Relaxed structures: C4H4TlI3N2

A uniaxial stress strained C4H4TlI3N2 along [010]. Positive strain is tensile. The atoms and the rest of the lattice relaxed, so that the only stress is the imposed one.

C4H4TlI3N2 (P-1), relaxed in HSE06+D3(BJ):
{"group": "P-1", "cell": {"a": 7.298, "b": 9.422, "c": 9.531, "alpha": 60.43, "beta": 80.14, "gamma": 88.5}, "sites": [["C", "2i", 0.0861, 0.6571, 0.0946], ["C", "2i", 0.1086, 0.8261, 0.0042], ["C", "2i", 0.27, 0.6586, 0.2649], ["C", "2i", 0.2895, 0.8278, 0.1738], ["H", "2i", 0.0001, 0.5882, 0.064], ["H", "2i", 0.0418, 0.893, 0.8989], ["H", "2i", 0.3353, 0.5903, 0.3712], ["H", "2i", 0.3707, 0.8965, 0.2081], ["I", "2i", 0.2186, 0.7786, 0.6153], ["I", "2i", 0.2656, 0.2358, 0.6395], ["I", "2i", 0.3669, 0.2552, 0.1148], ["N", "2i", 0.1686, 0.575, 0.2235], ["N", "2i", 0.2105, 0.9111, 0.0432], ["Tl", "2i", 0.1527, 0.2812, 0.3642]]}

C4H4TlI3N2 (P-1), -1.5% uniaxial strain along [010], relaxed in r2SCAN+D3(BJ):
{"group": "P-1", "cell": {"a": 7.429, "b": 9.371, "c": 9.613, "alpha": 119.01, "beta": 96.92, "gamma": 93.29}, "sites": [["C", "2i", 0.0875, 0.2493, 0.9021], ["C", "2i", 0.1064, 0.1707, 0.9928], ["C", "2i", 0.2668, 0.0771, 0.7331], ["C", "2i", 0.283, 0.9993, 0.8247], ["H", "2i", 0.0056, 0.3491, 0.9321], ["H", "2i", 0.0404, 0.2092, 0.0976], ["H", "2i", 0.3316, 0.0391, 0.6275], ["H", "2i", 0.3611, 0.8966, 0.7915], ["I", "2i", 0.2076, 0.6076, 0.3869], ["I", "2i", 0.2696, 0.1275, 0.3576], ["I", "2i", 0.3714, 0.6327, 0.8865], ["N", "2i", 0.1692, 0.2022, 0.7735], ["N", "2i", 0.2042, 0.0462, 0.9546], ["Tl", "2i", 0.1603, 0.3579, 0.6329]]}

C4H4TlI3N2 (P-1), -1.5% uniaxial strain along [010], relaxed in rVV10:
{"group": "P-1", "cell": {"a": 7.362, "b": 9.278, "c": 9.534, "alpha": 119.0, "beta": 97.21, "gamma": 92.61}, "sites": [["C", "2i", 0.0813, 0.2517, 0.9015], ["C", "2i", 0.1023, 0.1729, 0.9947], ["C", "2i", 0.2636, 0.075, 0.7299], ["C", "2i", 0.2816, 0.9967, 0.8237], ["H", "2i", 0.0033, 0.6471, 0.0686], ["H", "2i", 0.036, 0.213, 0.1015], ["H", "2i", 0.3288, 0.0354, 0.6224], ["H", "2i", 0.3614, 0.892, 0.7902], ["I", "2i", 0.221, 0.6007, 0.3931], ["I", "2i", 0.274, 0.1177, 0.3481], ["I", "2i", 0.3759, 0.6395, 0.8974], ["N", "2i", 0.1637, 0.2029, 0.7705], ["N", "2i", 0.2028, 0.046, 0.9566], ["Tl", "2i", 0.1606, 0.3651, 0.6262]]}

C4H4TlI3N2 (P-1), -1.5% uniaxial strain along [010], relaxed in HSE06+D3(BJ):
{"group": "P-1", "cell": {"a": 7.323, "b": 9.271, "c": 9.509, "alpha": 61.05, "beta": 80.17, "gamma": 87.85}, "sites": [["C", "2i", 0.0851, 0.6535, 0.0971], ["C", "2i", 0.1071, 0.8237, 0.0056], ["C", "2i", 0.2667, 0.6579, 0.2677], ["C", "2i", 0.2858, 0.8283, 0.1755], ["H", "2i", 0.0003, 0.5827, 0.0669], ["H", "2i", 0.0412, 0.8899, 0.8997], ["H", "2i", 0.3314, 0.5903, 0.3744], ["H", "2i", 0.3659, 0.8988, 0.2094], ["I", "2i", 0.2148, 0.7824, 0.613], ["I", "2i", 0.2688, 0.2346, 0.6409], ["I", "2i", 0.3705, 0.2559, 0.1142], ["N", "2i", 0.1668, 0.5722, 0.2266], ["N", "2i", 0.2076, 0.9108, 0.0443], ["Tl", "2i", 0.1549, 0.2756, 0.3676]]}

C4H4TlI3N2 (P-1), -0.75% uniaxial strain along [010], relaxed in r2SCAN+D3(BJ):
{"group": "P-1", "cell": {"a": 7.432, "b": 9.438, "c": 9.601, "alpha": 119.13, "beta": 97.48, "gamma": 92.78}, "sites": [["C", "2i", 0.0872, 0.2477, 0.9023], ["C", "2i", 0.1064, 0.1691, 0.9926], ["C", "2i", 0.2669, 0.0765, 0.7335], ["C", "2i", 0.2833, 0.9987, 0.8248], ["H", "2i", 0.0049, 0.3469, 0.9322], ["H", "2i", 0.0404, 0.2073, 0.0973], ["H", "2i", 0.3317, 0.039, 0.6282], ["H", "2i", 0.3617, 0.8965, 0.7915], ["I", "2i", 0.2078, 0.6071, 0.3872], ["I", "2i", 0.2707, 0.1295, 0.3591], ["I", "2i", 0.3714, 0.6313, 0.8887], ["N", "2i", 0.1689, 0.2011, 0.7739], ["N", "2i", 0.2047, 0.0453, 0.9546], ["Tl", "2i", 0.1601, 0.3572, 0.6347]]}

C4H4TlI3N2 (P-1), -0.75% uniaxial strain along [010], relaxed in rVV10:
{"group": "P-1", "cell": {"a": 7.358, "b": 9.346, "c": 9.533, "alpha": 119.18, "beta": 97.67, "gamma": 92.19}, "sites": [["C", "2i", 0.081, 0.2512, 0.9016], ["C", "2i", 0.1016, 0.1726, 0.9944], ["C", "2i", 0.2623, 0.074, 0.7295], ["C", "2i", 0.28, 0.996, 0.823], ["H", "2i", 0.0031, 0.6475, 0.0684], ["H", "2i", 0.0355, 0.213, 0.1011], ["H", "2i", 0.3274, 0.034, 0.622], ["H", "2i", 0.3593, 0.8911, 0.7894], ["I", "2i", 0.2205, 0.5999, 0.3932], ["I", "2i", 0.2745, 0.1175, 0.349], ["I", "2i", 0.3762, 0.6389, 0.8985], ["N", "2i", 0.1633, 0.2021, 0.7705], ["N", "2i", 0.2016, 0.0457, 0.9561], ["Tl", "2i", 0.1612, 0.364, 0.6273]]}

C4H4TlI3N2 (P-1), -0.75% uniaxial strain along [010], relaxed in HSE06+D3(BJ):
{"group": "P-1", "cell": {"a": 7.322, "b": 9.339, "c": 9.517, "alpha": 60.71, "beta": 80.15, "gamma": 88.11}, "sites": [["C", "2i", 0.0847, 0.6539, 0.0974], ["C", "2i", 0.1064, 0.8237, 0.0063], ["C", "2i", 0.2654, 0.6574, 0.2689], ["C", "2i", 0.2841, 0.8274, 0.1771], ["H", "2i", 0.0005, 0.5838, 0.0666], ["H", "2i", 0.0408, 0.8901, 0.9002], ["H", "2i", 0.3297, 0.5897, 0.376], ["H", "2i", 0.3636, 0.8973, 0.2115], ["I", "2i", 0.214, 0.7834, 0.6134], ["I", "2i", 0.2699, 0.233, 0.6409], ["I", "2i", 0.3705, 0.2569, 0.1134], ["N", "2i", 0.166, 0.5724, 0.2272], ["N", "2i", 0.2064, 0.9101, 0.0456], ["Tl", "2i", 0.1557, 0.2768, 0.3667]]}

C4H4TlI3N2 (P-1), +0.75% uniaxial strain along [010], relaxed in r2SCAN+D3(BJ):
{"group": "P-1", "cell": {"a": 7.406, "b": 9.579, "c": 9.614, "alpha": 119.61, "beta": 98.11, "gamma": 92.01}, "sites": [["C", "2i", 0.0878, 0.2475, 0.9056], ["C", "2i", 0.1072, 0.169, 0.9946], ["C", "2i", 0.2711, 0.0793, 0.7377], ["C", "2i", 0.2878, 0.0017, 0.8277], ["H", "2i", 0.004, 0.3455, 0.9357], ["H", "2i", 0.0397, 0.2059, 0.0982], ["H", "2i", 0.337, 0.0429, 0.6331], ["H", "2i", 0.3679, 0.9009, 0.7943], ["I", "2i", 0.2123, 0.608, 0.3838], ["I", "2i", 0.265, 0.1273, 0.3607], ["I", "2i", 0.3682, 0.6313, 0.8863], ["N", "2i", 0.1712, 0.2024, 0.7783], ["N", "2i", 0.2074, 0.0468, 0.9564], ["Tl", "2i", 0.1567, 0.3546, 0.6383]]}

C4H4TlI3N2 (P-1), +0.75% uniaxial strain along [010], relaxed in rVV10:
{"group": "P-1", "cell": {"a": 7.344, "b": 9.485, "c": 9.528, "alpha": 119.53, "beta": 98.62, "gamma": 91.18}, "sites": [["C", "2i", 0.081, 0.25, 0.9032], ["C", "2i", 0.1014, 0.1711, 0.9949], ["C", "2i", 0.2641, 0.0746, 0.7318], ["C", "2i", 0.2819, 0.9966, 0.8243], ["H", "2i", 0.0037, 0.6493, 0.0664], ["H", "2i", 0.0342, 0.2106, 0.1008], ["H", "2i", 0.3298, 0.0353, 0.6248], ["H", "2i", 0.362, 0.8926, 0.7904], ["I", "2i", 0.2213, 0.5963, 0.3919], ["I", "2i", 0.272, 0.1171, 0.3509], ["I", "2i", 0.3754, 0.6378, 0.8984], ["N", "2i", 0.1642, 0.2019, 0.773], ["N", "2i", 0.2025, 0.0453, 0.9565], ["Tl", "2i", 0.1601, 0.362, 0.6305]]}

C4H4TlI3N2 (P-1), +0.75% uniaxial strain along [010], relaxed in HSE06+D3(BJ):
{"group": "P-1", "cell": {"a": 7.308, "b": 9.479, "c": 9.523, "alpha": 60.24, "beta": 80.17, "gamma": 88.98}, "sites": [["C", "2i", 0.0843, 0.6564, 0.0953], ["C", "2i", 0.1061, 0.825, 0.0054], ["C", "2i", 0.2693, 0.6581, 0.2648], ["C", "2i", 0.2882, 0.8269, 0.1742], ["H", "2i", 0.0018, 0.4125, 0.9351], ["H", "2i", 0.0385, 0.8917, 0.9007], ["H", "2i", 0.3352, 0.5901, 0.3706], ["H", "2i", 0.3695, 0.8954, 0.2084], ["I", "2i", 0.2183, 0.7807, 0.6154], ["I", "2i", 0.2656, 0.2356, 0.6393], ["I", "2i", 0.3672, 0.2552, 0.115], ["N", "2i", 0.1677, 0.5746, 0.2235], ["N", "2i", 0.2082, 0.91, 0.0443], ["Tl", "2i", 0.1523, 0.2818, 0.3636]]}

C4H4TlI3N2 (P-1), +1.5% uniaxial strain along [010], relaxed in r2SCAN+D3(BJ):
{"group": "P-1", "cell": {"a": 7.393, "b": 9.625, "c": 9.648, "alpha": 119.8, "beta": 91.91, "gamma": 98.31}, "sites": [["C", "2i", 0.0907, 0.908, 0.2466], ["C", "2i", 0.1107, 0.9963, 0.1681], ["C", "2i", 0.2728, 0.7386, 0.0788], ["C", "2i", 0.2901, 0.828, 0.0013], ["H", "2i", 0.0073, 0.9391, 0.3445], ["H", "2i", 0.0439, 0.1003, 0.2051], ["H", "2i", 0.3381, 0.6338, 0.0425], ["H", "2i", 0.3699, 0.7937, 0.9007], ["I", "2i", 0.2148, 0.3814, 0.611], ["I", "2i", 0.2646, 0.3625, 0.1286], ["I", "2i", 0.3656, 0.8868, 0.6313], ["N", "2i", 0.1732, 0.7803, 0.2017], ["N", "2i", 0.2107, 0.9572, 0.0463], ["Tl", "2i", 0.1553, 0.641, 0.3529]]}

C4H4TlI3N2 (P-1), +1.5% uniaxial strain along [010], relaxed in rVV10:
{"group": "P-1", "cell": {"a": 7.339, "b": 9.523, "c": 9.554, "alpha": 119.79, "beta": 91.17, "gamma": 98.7}, "sites": [["C", "2i", 0.0799, 0.903, 0.2496], ["C", "2i", 0.0994, 0.9939, 0.1708], ["C", "2i", 0.2627, 0.7306, 0.0746], ["C", "2i", 0.2792, 0.8223, 0.9965], ["H", "2i", 0.0043, 0.0661, 0.6499], ["H", "2i", 0.032, 0.1, 0.2101], ["H", "2i", 0.3286, 0.6236, 0.0356], ["H", "2i", 0.3585, 0.7877, 0.8925], ["I", "2i", 0.2216, 0.3904, 0.5965], ["I", "2i", 0.2747, 0.3512, 0.1201], ["I", "2i", 0.3766, 0.8989, 0.639], ["N", "2i", 0.1636, 0.7727, 0.2017], ["N", "2i", 0.1997, 0.9548, 0.0451], ["Tl", "2i", 0.1601, 0.6319, 0.3619]]}

C4H4TlI3N2 (P-1), +1.5% uniaxial strain along [010], relaxed in HSE06+D3(BJ):
{"group": "P-1", "cell": {"a": 7.294, "b": 9.539, "c": 9.544, "alpha": 60.04, "beta": 80.97, "gamma": 80.07}, "sites": [["C", "2i", 0.0873, 0.7522, 0.3408], ["C", "2i", 0.1099, 0.8309, 0.1728], ["C", "2i", 0.2717, 0.9225, 0.3411], ["C", "2i", 0.2915, 0.0005, 0.1731], ["H", "2i", 0.0012, 0.6533, 0.4084], ["H", "2i", 0.043, 0.793, 0.1057], ["H", "2i", 0.3369, 0.96, 0.4097], ["H", "2i", 0.3731, 0.1027, 0.1057], ["I", "2i", 0.2214, 0.3935, 0.2239], ["I", "2i", 0.2636, 0.874, 0.7639], ["I", "2i", 0.3639, 0.3696, 0.7459], ["N", "2i", 0.17, 0.7982, 0.4233], ["N", "2i", 0.2123, 0.9541, 0.0893], ["Tl", "2i", 0.1502, 0.6467, 0.7147]]}

C4H4TlI3N2 (P-1), +1.5% uniaxial strain along [010], other dimensions held, relaxed in r2SCAN+D3(BJ):
{"group": "P-1", "cell": {"a": 7.407, "b": 9.654, "c": 9.658, "alpha": 119.77, "beta": 98.19, "gamma": 91.9}, "sites": [["C", "2i", 0.0911, 0.2468, 0.9077], ["C", "2i", 0.1105, 0.1684, 0.9958], ["C", "2i", 0.2724, 0.0782, 0.7386], ["C", "2i", 0.2892, 0.0009, 0.8278], ["H", "2i", 0.0083, 0.3449, 0.9387], ["H", "2i", 0.0438, 0.2056, 0.0995], ["H", "2i", 0.3374, 0.0415, 0.6339], ["H", "2i", 0.3683, 0.9, 0.7935], ["I", "2i", 0.2135, 0.6122, 0.3809], ["I", "2i", 0.2647, 0.1276, 0.3624], ["I", "2i", 0.3661, 0.6294, 0.885], ["N", "2i", 0.1735, 0.2013, 0.7802], ["N", "2i", 0.2097, 0.0462, 0.9567], ["Tl", "2i", 0.1559, 0.3518, 0.6404]]}

C4H4TlI3N2 (P-1), +1.5% uniaxial strain along [010], other dimensions held, relaxed in rVV10:
{"group": "P-1", "cell": {"a": 7.344, "b": 9.56, "c": 9.571, "alpha": 119.69, "beta": 98.46, "gamma": 91.31}, "sites": [["C", "2i", 0.0817, 0.2494, 0.9039], ["C", "2i", 0.1022, 0.1709, 0.9947], ["C", "2i", 0.2651, 0.0757, 0.7324], ["C", "2i", 0.2827, 0.9979, 0.8239], ["H", "2i", 0.0031, 0.6508, 0.0655], ["H", "2i", 0.0349, 0.2099, 0.1003], ["H", "2i", 0.3308, 0.0369, 0.6257], ["H", "2i", 0.3626, 0.8945, 0.7895], ["I", "2i", 0.2233, 0.5986, 0.3891], ["I", "2i", 0.2711, 0.1193, 0.3515], ["I", "2i", 0.3747, 0.6376, 0.8938], ["N", "2i", 0.1651, 0.202, 0.7741], ["N", "2i", 0.2033, 0.046, 0.9559], ["Tl", "2i", 0.1575, 0.36, 0.6317]]}

C4H4TlI3N2 (P-1), +1.5% uniaxial strain along [010], other dimensions held, relaxed in HSE06+D3(BJ):
{"group": "P-1", "cell": {"a": 7.309, "b": 9.554, "c": 9.564, "alpha": 60.12, "beta": 80.08, "gamma": 88.58}, "sites": [["C", "2i", 0.0881, 0.6602, 0.0926], ["C", "2i", 0.1101, 0.8276, 0.0034], ["C", "2i", 0.2706, 0.6598, 0.2639], ["C", "2i", 0.2897, 0.8273, 0.1738], ["H", "2i", 0.003, 0.5928, 0.0611], ["H", "2i", 0.0437, 0.8945, 0.8981], ["H", "2i", 0.3353, 0.5914, 0.3703], ["H", "2i", 0.3702, 0.8945, 0.209], ["I", "2i", 0.219, 0.7722, 0.6189], ["I", "2i", 0.2641, 0.2367, 0.6379], ["I", "2i", 0.3656, 0.2561, 0.1159], ["N", "2i", 0.17, 0.5779, 0.2215], ["N", "2i", 0.2112, 0.9109, 0.0433], ["Tl", "2i", 0.1514, 0.2871, 0.3613]]}
